Tetragonal Ge9Si from first principles

The starting structure is that of Ge (Fd-3m), with 1/10 of the Ge replaced by Si in one ordered arrangement.

How was it computed?
r2SCAN: meta-GGA DFT (our DFT code), gave the structure
HSE06: hybrid DFT (our DFT code), relaxed for itself
PBEsol: plane-wave DFT (our DFT code), relaxed for itself

Computing times, on virtual CPUs of a shared AMD EPYC server
Method | k-points | One run
r2SCAN (our DFT code) | 6×6×6 | 1.9 min on 1 CPU
PBEsol (our DFT code) | 6×6×6 | 70 s on 1 CPU
r2SCAN+SOC (our DFT code) | 6×6×6 | 79 s on 4 CPUs
HSE03 (our DFT code) | 6×6×6 | 73 s on 8 CPUs
HSE06 (our DFT code) | 6×6×6 | 93 s on 8 CPUs
One run is the wall time to compute the 10-atom cell from scratch, at fixed geometry with those k-points, plus any analysis of its bands, orbitals and charges, which differs between methods.

Where are the atoms?
The crystal is tetragonal (I-4). Its primitive cell in fractional coordinates:
a, b, c = 6.917, 6.917, 6.917 Å; α, β, γ = 99.59°, 99.59°, 131.81°
Si 0.5 0.5 0
Ge 0.1001 0.7011 0.8011
Ge 0.0576 0.3532 0.9012
Ge 0.701 0.8999 0.6009
Ge 0.6468 0.548 0.7044
Ge 0.2989 0.1001 0.3991
Ge 0.25 0.75 0.5
Ge 0.8999 0.299 0.1989
Ge 0.8436 0.9424 0.2956
Ge 0.452 0.1564 0.0988

What does the calculation predict?
Property | Method and value
Band gap (eV) | r2SCAN gives 0.57, HSE06 gives 0.87, PBEsol gives 0.22
Formation energy (eV/atom) | r2SCAN gives 0.003, HSE06 gives 0.005, PBEsol gives 0.003
Volume per atom (Å³) | r2SCAN gives 22.52, HSE06 gives 22.64, PBEsol gives 22.50
Bulk modulus (GPa) | PBEsol gives 70

In r2SCAN the valence edge is mainly Ge p. GAM in the program VASP disagrees on the volume per atom, giving 24.40 Å³.

What is known of its stability?
At 0 K, r2SCAN finds no imaginary vibration at the zone centre.